Relaxed structures: Zn3Si2GeP6

In Zn3Si2GeP6, every Zn atom was replaced by Mg or Cu. Each began in the structure of Zn3Si2GeP6, and the atoms and the lattice relaxed within its symmetry.

Zn3Si2GeP6 (C2), relaxed in r2SCAN:
{"group": "C2", "cell": {"a": 12.146, "b": 5.3, "c": 7.613, "beta": 110.0}, "sites": [["Ge", "2b", 0, 0.6666, 0.5], ["P", "4c", 0.0034, 0.9236, 0.7542], ["P", "4c", 0.1685, 0.4086, 0.5888], ["P", "4c", 0.1693, 0.4178, 0.0805], ["Si", "4c", 0.1678, 0.1668, 0.8358], ["Zn", "2a", 0, 0.6661, 0], ["Zn", "4c", 0.1665, 0.1669, 0.3316]]}

Mg3Si2GeP6 (C2), relaxed in PBEsol:
{"group": "C2", "cell": {"a": 13.0, "b": 5.326, "c": 7.971, "beta": 113.87}, "sites": [["Ge", "2b", 0, 0.6668, 0.5], ["Mg", "2a", 0, 0.6647, 0], ["Mg", "4c", 0.1664, 0.1676, 0.3312], ["P", "4c", 0.0111, 0.9252, 0.7482], ["P", "4c", 0.1617, 0.407, 0.5971], ["P", "4c", 0.1763, 0.4177, 0.0732], ["Si", "4c", 0.1682, 0.1667, 0.8367]]}

Cu3Si2GeP6 (C2), relaxed in PBEsol:
{"group": "C2", "cell": {"a": 12.293, "b": 5.018, "c": 7.526, "beta": 114.2}, "sites": [["Cu", "2a", 0, 0.665, 0], ["Cu", "4c", 0.1659, 0.1676, 0.33], ["Ge", "2b", 0, 0.6658, 0.5], ["P", "4c", 0.0006, 0.9232, 0.7568], ["P", "4c", 0.1662, 0.4176, 0.082], ["P", "4c", 0.1712, 0.4091, 0.5844], ["Si", "4c", 0.1677, 0.1671, 0.8344]]}
